Trigonal PtTiMoS6 from first principles

This crystal was modelled from PtSnMoSe6 (P3m1; itself made from PtSe2 by substitution) by replacing Se by S, then replacing Sn by Ti.

We optimised the atoms and lattice with plane-wave r2SCAN+rVV10 in VASP, keeping the symmetry.

Computing times, on virtual CPUs of a shared Intel Xeon server
Method | k-points | One run
r2SCAN+rVV10 (VASP) | 11×11×2 | not given
HSE06 (VASP) | 10×10×2 | not given
PBEsol+DMFT (w2dynamics) | 12×12×2 | 12 min on 8 CPUs
One run is the wall time to compute the 9-atom cell from scratch, at fixed geometry with those k-points, plus any analysis of its bands, orbitals and charges, which differs between methods. HSE06 (VASP) takes its exact exchange from every second k-point along each axis. DMFT's k-points and times are for primitive cells, which can have fewer atoms, and one run covers its bands and all the iterations of its loop.

A machine-learned potential finds that this structure, once disturbed, distorts and gains at least 40 meV per atom. The formation energy's elemental references include the S8 molecule.

{"space_group": "P3m1 (No. 156)", "abc_angstrom": [3.407, 3.407, 16.876], "angles": [90, 90, 120], "sites": [["S", "1c", 0.6667, 0.3333, 0.2483], ["S", "1b", 0.3333, 0.6667, 0.0765], ["S", "1c", 0.6667, 0.3333, 0.5831], ["S", "1b", 0.3333, 0.6667, 0.4154], ["S", "1c", 0.6667, 0.3333, 0.9211], ["S", "1b", 0.3333, 0.6667, 0.7557], ["Mo", "1a", 0, 0, 0.6694], ["Ti", "1a", 0, 0, 0.3317], ["Pt", "1a", 0, 0, 0.9987]]}

Ti has 6 S at 2.42 Å; Mo has 6 S at 2.45 Å; Pt has 6 S at 2.36 Å.

Property | r2SCAN+rVV10
Formation energy (eV/atom) | −0.922
Volume per atom (Å³) | 18.85

It has no band gap in r2SCAN+rVV10. It has none in HSE06 either. Dynamical mean-field theory (PBEsol+DMFT in w2dynamics; U = 3.2 eV and J = 0.53 eV on Mo d; a static U of 3 eV on S p) describes the paramagnet at 600 K. Such results depend on U and J, and some true Mott insulators stay metals. The paramagnet is a Fermi liquid. It has a mass enhancement of 1.2 and no large unscreened d moment.